Computed properties of Mg2ScTaO6 (R3)

The starting structure is a calculated one from the Alexandria database (agm004951882).

Method
r2SCAN: meta-GGA DFT (our DFT code), gave the structure
HSE06: hybrid DFT (our DFT code), at the r2SCAN geometry
PBEsol: plane-wave DFT (our DFT code), relaxed for itself

Computing times, on virtual CPUs of a shared Intel Xeon server
Method | k-points | One run
r2SCAN (our DFT code) | 6×6×6 | 94 s on 1 CPU
PBEsol (our DFT code) | 6×6×6 | 67 s on 1 CPU
r2SCAN+rVV10 (our DFT code) | 6×6×6 | 52 s on 1 CPU
LMBJ (VASP) | 6×6×6 | not given
HSEsol (VASP) | 3×3×3 | not given
HSE06 (our DFT code) | 3×3×3 | 52 s on 1 CPU
HSE06+BSE (VASP) | 5×5×5 | not given
One run is the wall time to compute the 10-atom cell from scratch, at fixed geometry with those k-points, plus any analysis of its bands, orbitals and charges, which differs between methods. The time of a method with +BSE in its name includes its semilocal bands and screening, but not the run whose gap it borrows.

Structure
data_Mg2ScTaO6
_symmetry_space_group_name_H-M 'R3'
_symmetry_Int_Tables_number 146
_cell_length_a 5.201
_cell_length_b 5.201
_cell_length_c 14.052
_cell_angle_alpha 90
_cell_angle_beta 90
_cell_angle_gamma 120
loop_
_atom_site_label
_atom_site_fract_x
_atom_site_fract_y
_atom_site_fract_z
O1 0.0327 0.3444 0.2718
O2 0.2968 0.2926 0.1092
Mg1 0 0 0.0003
Mg2 0 0 0.4993
Sc1 0 0 0.7126
Ta1 0 0 0.2076

Mg has 6 O at 2.02 to 2.20 Å; Sc has 6 O at 2.03 to 2.22 Å; Ta has 6 O at 1.94 to 2.06 Å.

Properties
Property | Method and value
Band gap (eV) | r2SCAN gives 4.94, HSE06 gives 6.11, PBEsol gives 4.42
Formation energy (eV/atom) | r2SCAN gives −3.276, PBEsol gives −3.062
Volume per atom (Å³) | r2SCAN gives 10.97, PBEsol gives 10.94
Mean static permittivity | r2SCAN gives 17.9, PBEsol gives 19.0
Bulk modulus (GPa) | PBEsol gives 168
Harmonic-mean electron mass (m_e) | PBEsol gives 1.718

In r2SCAN the gap is indirect; the valence edge is mainly O p; the conduction edge is mainly Ta d and Sc d. Excitons were added by the Bethe-Salpeter equation (HSE06+BSE, in VASP), on PBEsol bands moved rigidly to the gap of HSE06. In tests, such excitons' binding energies lay up to 35% above those of published calculations. The ions are held still. In a polar crystal their screening weakens the real binding, at times severalfold if it is well under 1 eV. The equation's k-mesh and limited bands can put its refractive index 5% off, or 10% near the absorption edge. HSE06's gap is often 1 to 3 eV too narrow in a wide-gap crystal, and about 1 eV in a thin film, which puts the excitons too low by as much, and an index up to 15% too high. In HSE06+BSE, the lowest direct exciton's binding energy is 1.07 eV, the lowest bright exciton's energy is 5.16 eV and the mean refractive index at 589 nm is 2.12. The binding energy counts from the smallest direct gap, and that exciton is bright.

Stability
At 0 K, r2SCAN finds no imaginary vibration at the zone centre.